Relaxed structures: LiAuTaCl6

Hydrostatic pressure was applied to LiAuTaCl6. The atoms and the lattice relaxed at each pressure.

LiAuTaCl6 (R3), at 0.5 GPa, relaxed in rev-vdW-DF2 (VASP):
{"group": "R3", "cell": {"a": 6.384, "c": 17.211}, "sites": [["Au", "3a", 0, 0, 0.7522], ["Cl", "9b", 0.0124, 0.3186, 0.5882], ["Cl", "9b", 0.0602, 0.7175, 0.0934], ["Li", "3a", 0, 0, 0.1899], ["Ta", "3a", 0, 0, 0.5131]]}

LiAuTaCl6 (R3), at 1 GPa, relaxed in rev-vdW-DF2 (VASP):
{"group": "R3", "cell": {"a": 6.351, "c": 17.037}, "sites": [["Au", "3a", 0, 0, 0.7519], ["Cl", "9b", 0.0119, 0.3596, 0.2555], ["Cl", "9b", 0.0606, 0.7195, 0.0927], ["Li", "3a", 0, 0, 0.1903], ["Ta", "3a", 0, 0, 0.5132]]}

LiAuTaCl6 (R3), at 1.5 GPa, relaxed in rev-vdW-DF2 (VASP):
{"group": "R3", "cell": {"a": 6.322, "c": 16.894}, "sites": [["Au", "3a", 0, 0, 0.2484], ["Cl", "9b", 0.0064, 0.6123, 0.2412], ["Cl", "9b", 0.0254, 0.3428, 0.0773], ["Li", "3a", 0, 0, 0.8094], ["Ta", "3a", 0, 0, 0.4866]]}
